Computed properties of BaPbV2Se6 (P-6m2)

BaPbV2Se6 was derived from BaVSe3 (P63/mmc) by replacing 50% of the Ba by Pb in an ordered pattern.

Quantum ESPRESSO relaxed the cell in PBE, with GBRV 1.5 ultrasoft PBE pseudopotentials, cutoffs of 40 Ry for the orbitals and 320 Ry for the density, and Gaussian smearing of 0.1 eV. That geometry also served for r2SCAN+rVV10 (VASP). A copy was also relaxed with the machine-learned potential PET-OMat-S.

Computing times, on virtual CPUs of a shared server
Method | k-points | One run
PBE (Quantum ESPRESSO) | 6×6×6 | 7.1 min on 8 CPUs
r2SCAN+rVV10 (VASP) | 6×6×6 | not given
HSE06 (VASP) | 3×3×3 | not given
PET-OMat-S | n/a | under 1 s on 1 CPU
One run is the wall time to compute the 10-atom cell from scratch, at fixed geometry with those k-points, plus any analysis of its bands, orbitals and charges, which differs between methods.

A machine-learned potential finds that this structure, once disturbed, distorts and gains at least 50 meV per atom. The density of states is a broadened average over interpolated bands, and can be 20% or more from the value at the Fermi level itself. The spins were started parallel, and another order may lie lower.

The crystal is hexagonal, P-6m2 (No. 187), with a = 6.941 Å, c = 5.892 Å. Its sites are V 2g (0, 0, 0.248); Se 3k (0.3346, 0.1673, 1/2), 3j (0.1702, 0.3405, 0); Pb 1d (1/3, 2/3, 1/2); Ba 1e (2/3, 1/3, 0).

At 0 K, PET-OMat-S finds it unstable, with imaginary vibration at the zone centre (down to 96i cm⁻¹).

Formation energy (eV/atom): PBE gives −0.815, PET-OMat-S gives −0.823
Spin moment per atom (μB): PBE gives 0.16, r2SCAN+rVV10 gives 0.20
Volume per atom (Å³): PBE gives 24.58, PET-OMat-S gives 24.77
Density of states within 0.4 eV of E_F (states/eV per atom): PBE gives 0.68, r2SCAN+rVV10 gives 0.54

It has no band gap in PBE, and the states at the Fermi level are mainly V d and Se p.